Relaxed structures: MgRhSi2

In MgRhSi2, every Mg atom was replaced by Li, Zn or Ag. Each began in the structure of MgRhSi2, and the atoms and the lattice relaxed within its symmetry.

MgRhSi2 (P21/m), unstable to distortion according to a learned potential, relaxed in HSEsol:
{"group": "P2_1/m", "cell": {"a": 3.819, "b": 3.587, "c": 9.235, "beta": 97.86}, "sites": [["Mg", "2e", 0.1452, 0.75, 0.2112], ["Rh", "2e", 0.3049, 0.75, 0.6641], ["Si", "2e", 0.249, 0.25, 0.4952], ["Si", "2e", 0.4113, 0.75, 0.926]]}

MgRhSi2 (P21/m), unstable to distortion according to a learned potential, relaxed in HSE06:
{"group": "P2_1/m", "cell": {"a": 3.841, "b": 3.604, "c": 9.294, "beta": 98.07}, "sites": [["Mg", "2e", 0.1424, 0.75, 0.2105], ["Rh", "2e", 0.3064, 0.75, 0.6639], ["Si", "2e", 0.2489, 0.25, 0.4951], ["Si", "2e", 0.4148, 0.75, 0.9259]]}

LiRhSi2 (P21/m), unstable to distortion according to a learned potential, relaxed in HSEsol:
{"group": "P2_1/m", "cell": {"a": 2.989, "b": 4.015, "c": 9.315, "beta": 98.75}, "sites": [["Li", "2e", 0.1066, 0.75, 0.205], ["Rh", "2e", 0.3296, 0.75, 0.6681], ["Si", "2e", 0.2651, 0.25, 0.5315], ["Si", "2e", 0.4617, 0.75, 0.9272]]}

LiRhSi2 (P21/m), unstable to distortion according to a learned potential, relaxed in HSE06:
{"group": "P2_1/m", "cell": {"a": 3.033, "b": 4.021, "c": 9.363, "beta": 98.75}, "sites": [["Li", "2e", 0.1074, 0.75, 0.205], ["Rh", "2e", 0.3288, 0.75, 0.6677], ["Si", "2e", 0.2646, 0.25, 0.5302], ["Si", "2e", 0.4611, 0.75, 0.9275]]}

ZnRhSi2 (started in Pmmn), unstable to distortion according to a learned potential, relaxed in HSEsol:
{"group": "P2_1/m", "cell": {"a": 3.566, "b": 3.489, "c": 9.117, "beta": 90.02}, "sites": [["Rh", "2e", 0.2499, 0.25, 0.327], ["Si", "2e", 0.25, 0.25, 0.0551], ["Si", "2e", 0.25, 0.75, 0.5022], ["Zn", "2e", 0.2502, 0.25, 0.7778]]}

ZnRhSi2 (started in Pmmn), unstable to distortion according to a learned potential, relaxed in HSE06:
{"group": "P2_1/m", "cell": {"a": 3.588, "b": 3.519, "c": 9.187, "beta": 90.01}, "sites": [["Rh", "2e", 0.2499, 0.25, 0.3279], ["Si", "2e", 0.25, 0.75, 0.5019], ["Si", "2e", 0.25, 0.25, 0.0552], ["Zn", "2e", 0.2502, 0.25, 0.7781]]}

AgRhSi2 (P21/m), relaxed in HSEsol:
{"group": "P2_1/m", "cell": {"a": 3.579, "b": 3.644, "c": 9.467, "beta": 100.66}, "sites": [["Ag", "2e", 0.1053, 0.75, 0.2045], ["Rh", "2e", 0.3298, 0.75, 0.664], ["Si", "2e", 0.2517, 0.25, 0.5029], ["Si", "2e", 0.4568, 0.75, 0.9216]]}

LiRhSi2 (P21/m), held on the lattice of MgRhSi2, relaxed in PBEsol:
{"group": "P2_1/m", "cell": {"a": 3.761, "b": 3.677, "c": 9.252, "beta": 97.43}, "sites": [["Li", "2e", 0.1338, 0.75, 0.2049], ["Rh", "2e", 0.3075, 0.75, 0.662], ["Si", "2e", 0.2471, 0.25, 0.4983], ["Si", "2e", 0.4346, 0.75, 0.924]]}

LiRhSi2 (P21/m), held on the lattice of MgRhSi2, relaxed in HSEsol:
{"group": "P2_1/m", "cell": {"a": 3.818, "b": 3.589, "c": 9.237, "beta": 97.92}, "sites": [["Li", "2e", 0.126, 0.75, 0.2033], ["Rh", "2e", 0.3104, 0.75, 0.661], ["Si", "2e", 0.2451, 0.25, 0.4953], ["Si", "2e", 0.442, 0.75, 0.9229]]}

LiRhSi2 (P21/m), held on the lattice of MgRhSi2, relaxed in HSE06:
{"group": "P2_1/m", "cell": {"a": 3.84, "b": 3.606, "c": 9.295, "beta": 98.13}, "sites": [["Li", "2e", 0.1225, 0.75, 0.2014], ["Rh", "2e", 0.3118, 0.75, 0.6608], ["Si", "2e", 0.2449, 0.25, 0.4955], ["Si", "2e", 0.4447, 0.75, 0.9232]]}
